Relaxed structures: Cu3In2

The crystal structure of Cu3In2 was changed from P-3m1 to Cmce or C2/m. The composition was held, and the atoms and the lattice relaxed within each structure's symmetry.

Cu3In2 (Cmce), unstable to distortion according to a learned potential, relaxed in PBEsol (VASP):
{"group": "Cmce", "cell": {"a": 5.123, "b": 8.451, "c": 7.365}, "sites": [["Cu", "4a", 0, 0, 0], ["Cu", "8e", 0.25, 0.1043, 0.75], ["In", "8f", 0, 0.1542, 0.3995]]}

Cu3In2 (C2/m), unstable to distortion according to a learned potential, relaxed in r2SCAN (VASP):
{"group": "C2/m", "cell": {"a": 9.552, "b": 3.08, "c": 11.147, "beta": 101.71}, "sites": [["Cu", "2a", 0, 0, 0], ["Cu", "2d", 0, 0.5, 0.5], ["Cu", "4i", 0.0334, 0, 0.3162], ["Cu", "4i", 0.1201, 0.5, 0.1614], ["In", "4i", 0.1628, 0.5, 0.8719], ["In", "4i", 0.2229, 0, 0.6139]]}

Cu3In2 (C2/m), unstable to distortion according to a learned potential, relaxed in PBEsol (VASP):
{"group": "C2/m", "cell": {"a": 9.51, "b": 3.057, "c": 11.073, "beta": 101.56}, "sites": [["Cu", "2a", 0, 0, 0], ["Cu", "2d", 0, 0.5, 0.5], ["Cu", "4i", 0.0335, 0, 0.3168], ["Cu", "4i", 0.1201, 0.5, 0.1618], ["In", "4i", 0.1627, 0.5, 0.8716], ["In", "4i", 0.2227, 0, 0.6141]]}
